Relaxed structures: BiSb3SeTe5

One point defect at a time was put into BiSb3SeTe5: Te vacancy (site 1 of 5); Sb-on-Te antisite (site 2 of 5). The perfect cell has 30 atoms. Its lattice was held, and the atoms relaxed.

BiSb3SeTe5 (Cm), relaxed in PBE+D3(BJ) (VASP):
{"group": "Cm", "cell": {"a": 7.376, "b": 4.258, "c": 19.933, "beta": 97.08}, "sites": [["Bi", "2a", 0.1957, 0, 0.5891], ["Sb", "2a", 0.1999, 0.5, 0.1006], ["Sb", "2a", 0.3006, 0, 0.9017], ["Sb", "2a", 0.304, 0.5, 0.4082], ["Se", "2a", 0.4985, 0, 0.4957], ["Te", "2a", 0.0002, 0, 0.0011], ["Te", "2a", 0.1045, 0.5, 0.8145], ["Te", "2a", 0.1077, 0, 0.3215], ["Te", "2a", 0.3931, 0.5, 0.68], ["Te", "2a", 0.3959, 0, 0.1875]]}

A neutral Te vacancy (site 1 of 5) in BiSb3SeTe5 (Cm), 30-atom cell, relaxed in PBE+D3(BJ) (VASP):
29
Lattice="0 -7.3757 0 -6.3876 -3.6879 0 2.1292 -1.2293 -19.7812" pbc="T T T"
Te -2.185 -8.573 -19.749
Te 0 -4.983 -19.747
Te -4.202 -4.885 -19.747
Sb -0.005 -7.519 -17.776
Sb -4.389 -7.3 -17.786
Sb -2.007 -3.612 -17.776
Te -4.258 -9.839 -16.185
Te -2.125 -6.144 -16.185
Te -2.103 -8.62 -13.5
Te -4.285 -4.94 -13.5
Te 0.007 -4.883 -13.5
Bi -4.255 -7.378 -11.69
Bi 0.005 -7.373 -11.704
Bi -2.129 -3.693 -11.704
Se -4.265 -9.851 -9.821
Se -2.118 -6.133 -9.821
Se 0.005 -2.461 -9.845
Sb -2.138 -8.6 -8.09
Sb -4.257 -4.914 -8.1
Sb -0.002 -4.92 -8.1
Te 0.002 -7.376 -6.38
Te -2.128 -3.69 -6.38
Te -4.263 -7.373 -6.345
Te -4.247 -9.826 -3.672
Te -2.131 -6.161 -3.672
Te -0.009 -2.453 -3.676
Sb -4.256 -4.914 -1.991
Sb -0.002 -4.92 -1.991
Sb -2.137 -8.601 -1.844

A neutral Sb-on-Te antisite (site 2 of 5) in BiSb3SeTe5 (Cm), 30-atom cell, relaxed in PBE+D3(BJ) (VASP):
30
Lattice="0 -7.3757 0 -6.3876 -3.6879 0 2.1292 -1.2293 -19.7812" pbc="T T T"
Sb -4.257 -7.377 -17.83
Sb 0.001 -7.372 -17.832
Sb -2.132 -3.691 -17.832
Te -4.254 -9.837 -16.107
Te -2.125 -6.149 -16.107
Te 0.006 -2.462 -16.11
Te -2.12 -8.611 -13.478
Te -4.259 -4.907 -13.471
Te -0.009 -4.921 -13.471
Bi -4.255 -7.377 -11.611
Bi 0.003 -7.376 -11.645
Bi -2.127 -3.69 -11.645
Se -4.255 -9.808 -9.839
Se -2.15 -6.163 -9.839
Se 0.034 -2.478 -9.837
Sb -2.207 -8.56 -7.996
Sb -4.261 -4.997 -8
Sb 0.068 -4.875 -8
Te -0.001 -7.379 -6.367
Te -2.127 -3.686 -6.367
Sb -4.26 -7.375 -6.238
Te -4.265 -9.823 -3.754
Te -2.143 -6.146 -3.754
Te 0.002 -2.46 -3.756
Sb -2.135 -8.602 -2.018
Sb -4.261 -4.919 -2.014
Sb 0 -4.914 -2.014
Te -4.255 -7.378 -0.04
Te -0.001 -7.376 -0.038
Te -2.129 -3.687 -0.038
